Crystal record: In6Cr2PtO8 (R-3m)

The starting structure is that of In6Ga2PtO8 (Fm-3m), with Ga replaced by Cr.

Method
VASP relaxed the atoms and the lattice in PBE+U, with PBE PAW potentials (O, Cr_pv, In_d, Pt), a 520 eV cutoff, Gaussian smearing of 0.05 eV, U = 3.7 eV on Cr d and 4×4×4 k-points along the computed cell's own vectors. r2SCAN was run once at that geometry, with no U, from the same starting spins. Its potential for Cr has the 3p shell in the core. The spins are collinear and spin–orbit coupling is left out, so no moment has an orbital part. An atom's moment is the part within a sphere round it, so the atoms' moments needn't add up to the cell's. In a test, such moments on V to Ni lay typically 0.2 to 0.4 μB from measured ordered moments. In a test, a search of spin orders like the one below ended with antiparallel spins for three in four known antiferromagnets, and with parallel ones for seven in eight ferromagnets.

Computing times, on virtual CPUs of a shared server
Method | k-points | Work | Runs | Total CPU time
PBE+U (VASP) | 4×4×4 | 1 cell of 17 atoms, relaxed | 20 | 14 h
r2SCAN (VASP) | 4×4×4 | 1 cell of 17 atoms, fixed geometry | 1 | 86 min
A total includes any relaxation, mostly from another method's geometry, and further runs for band edges, spin states, other properties or references, whose cells and meshes can differ.

The PBE+U formation energy is against the pure elements, each relaxed by the same method but with no U on Cr. It includes the fitted corrections of Wang et al. (2021) that the Materials Project uses: −0.687 eV for each O and −1.999 eV for each Cr. In a test on known compounds, such values lay typically 0.05 eV per atom from measured enthalpies, and over 0.18 in one case of ten. It doesn't show whether the crystal is stable against other compounds.

Results
Net spin moment of the 17-atom cell: PBE+U gives 6.00 μB, r2SCAN gives 6.00 μB
Formation energy: PBE+U gives −1.632 eV/atom
Volume: PBE+U gives 15.75 Å³ per atom

In PBE+U the state given has parallel spins, and a gap at the computed k-points. Its spins started with sizes of 4 μB on Cr. The crystal was first relaxed from a start with parallel spins, and one other pattern of signs was then tried at that geometry. The first state was taken further. The other had antiparallel spins that cancel, and lay 194 meV per atom of Cr above it. An order that wasn't tried may lie lower. While the symmetry was kept, the lowest of these states had partly filled d levels and no gap. So it was relaxed again with no symmetry, which lets the d orbitals fill otherwise. That lowered it by 45 meV per atom, and gave the structure and values here. The orders weren't compared again. Any distortions of under 0.02 Å were then averaged out. The crystal started in the space group Fm-3m and ended in R-3m. That change may belong to this one state at 0 K, and need not be seen in a sample.

Structure
The crystal is trigonal (R-3m). Its 17-atom cell in fractional coordinates:
a, b, c = 7.193, 7.193, 7.276 Å; α, β, γ = 60.38°, 60.38°, 60°
O 0.3518 0.9263 0.366
O 0.63 0.6323 0.1035
O 0.6439 0.6462 0.6342
O 0.0717 0.6462 0.6342
O 0.3518 0.3541 0.366
O 0.924 0.3541 0.366
O 0.3657 0.368 0.8967
O 0.6439 0.074 0.6342
Cr 0.2504 0.2527 0.2425
Cr 0.7453 0.7476 0.7577
In 0.7441 0.7464 0.258
In 0.7483 0.2539 0.7423
In 0.2474 0.7464 0.258
In 0.7441 0.2497 0.258
In 0.2516 0.7506 0.7423
In 0.2516 0.2539 0.7423
Pt 0.9978 0.0001 0.0001

Spin moments in μB, in the same order of atoms:
PBE+U: −0.02 0.00 −0.02 −0.02 −0.02 −0.02 0.00 −0.02 2.92 2.92 0.01 0.01 0.01 0.01 0.01 0.01 0.01
r2SCAN: −0.01 0.01 −0.01 −0.01 −0.01 −0.01 0.01 −0.01 2.83 2.83 0.02 0.02 0.02 0.02 0.02 0.02 0.01